Relaxed structures: Rh3Sn

The amount of Zn in Rh3Sn was varied, by putting it in place of one Sn atom in cells of 36 and 16 atoms. In each cell the atoms and the lattice relaxed.

Rh3Sn (Pm-3m), relaxed in WC (Quantum ESPRESSO):
{"group": "Pm-3m", "cell": {"a": 3.914}, "sites": [["Rh", "3c", 0, 0.5, 0.5], ["Sn", "1a", 0, 0, 0]]}

Zn substituting for Sn in Rh3Sn (Pm-3m), 11.1% Zn, relaxed in r2SCAN (our DFT code):
{"group": "R-3", "cell": {"a": 9.576, "c": 20.328}, "sites": [["Rh", "9e", 0, 0.5, 0], ["Rh", "18f", 0.0006, 0.1645, 0.1094], ["Rh", "18f", 0.0013, 0.1678, 0.7783], ["Rh", "18f", 0.0018, 0.8339, 0.5558], ["Rh", "18f", 0.0046, 0.5028, 0.6663], ["Sn", "6c", 0, 0, 0.333], ["Sn", "18f", 0.0005, 0.3344, 0.8887], ["Zn", "3a", 0, 0, 0]]}

Zn substituting for Sn in Rh3Sn (Pm-3m), 11.1% Zn, relaxed in PBEsol (our DFT code):
{"group": "R-3", "cell": {"a": 9.531, "c": 20.226}, "sites": [["Rh", "9e", 0, 0.5, 0], ["Rh", "18f", 0.0006, 0.1644, 0.1093], ["Rh", "18f", 0.0013, 0.1677, 0.7783], ["Rh", "18f", 0.0019, 0.8339, 0.5558], ["Rh", "18f", 0.0047, 0.503, 0.6663], ["Sn", "6c", 0, 0, 0.3331], ["Sn", "18f", 0.0006, 0.3327, 0.222], ["Zn", "3a", 0, 0, 0]]}

Zn substituting for Sn in Rh3Sn (Pm-3m), 11.1% Zn, relaxed in r2SCAN+SOC (our DFT code):
{"group": "R-3", "cell": {"a": 9.576, "c": 20.328}, "sites": [["Rh", "9e", 0, 0.5, 0], ["Rh", "18f", 0.0006, 0.1644, 0.1094], ["Rh", "18f", 0.0013, 0.1679, 0.7783], ["Rh", "18f", 0.0019, 0.8339, 0.5558], ["Rh", "18f", 0.0046, 0.5029, 0.6663], ["Sn", "6c", 0, 0, 0.3331], ["Sn", "18f", 0.0005, 0.3345, 0.8887], ["Zn", "3a", 0, 0, 0]]}

Zn substituting for Sn in Rh3Sn (Pm-3m), 11.1% Zn, relaxed in HSE06 (our DFT code):
{"group": "R-3", "cell": {"a": 9.533, "c": 20.246}, "sites": [["Rh", "9e", 0, 0.5, 0], ["Rh", "18f", 0.0005, 0.165, 0.1097], ["Rh", "18f", 0.0011, 0.1677, 0.7784], ["Rh", "18f", 0.0017, 0.8338, 0.5557], ["Rh", "18f", 0.0037, 0.5023, 0.6663], ["Sn", "6c", 0, 0, 0.3331], ["Sn", "18f", 0.0002, 0.3341, 0.889], ["Zn", "3a", 0, 0, 0]]}

Zn substituting for Sn in Rh3Sn (Pm-3m), 25% Zn, relaxed in r2SCAN (our DFT code):
{"group": "Im-3m", "cell": {"a": 7.787}, "sites": [["Rh", "24h", 0, 0.2476, 0.2476], ["Sn", "6b", 0, 0, 0.5], ["Zn", "2a", 0, 0, 0]]}

Zn substituting for Sn in Rh3Sn (Pm-3m), 25% Zn, relaxed in PBEsol (our DFT code):
{"group": "Im-3m", "cell": {"a": 7.749}, "sites": [["Rh", "24h", 0, 0.2474, 0.2474], ["Sn", "6b", 0, 0, 0.5], ["Zn", "2a", 0, 0, 0]]}

Zn substituting for Sn in Rh3Sn (Pm-3m), 25% Zn, relaxed in WC (Quantum ESPRESSO):
{"group": "Im-3m", "cell": {"a": 7.769}, "sites": [["Rh", "24h", 0, 0.2474, 0.2474], ["Sn", "6b", 0, 0, 0.5], ["Zn", "2a", 0, 0, 0]]}

Zn substituting for Sn in Rh3Sn (Pm-3m), 25% Zn, relaxed in r2SCAN+SOC (our DFT code):
{"group": "Im-3m", "cell": {"a": 7.787}, "sites": [["Rh", "24h", 0, 0.2476, 0.2476], ["Sn", "6b", 0, 0, 0.5], ["Zn", "2a", 0, 0, 0]]}

Zn substituting for Sn in Rh3Sn (Pm-3m), 25% Zn, relaxed in HSE06 (our DFT code):
{"group": "Im-3m", "cell": {"a": 7.757}, "sites": [["Rh", "24h", 0, 0.2485, 0.2485], ["Sn", "6b", 0, 0, 0.5], ["Zn", "2a", 0, 0, 0]]}
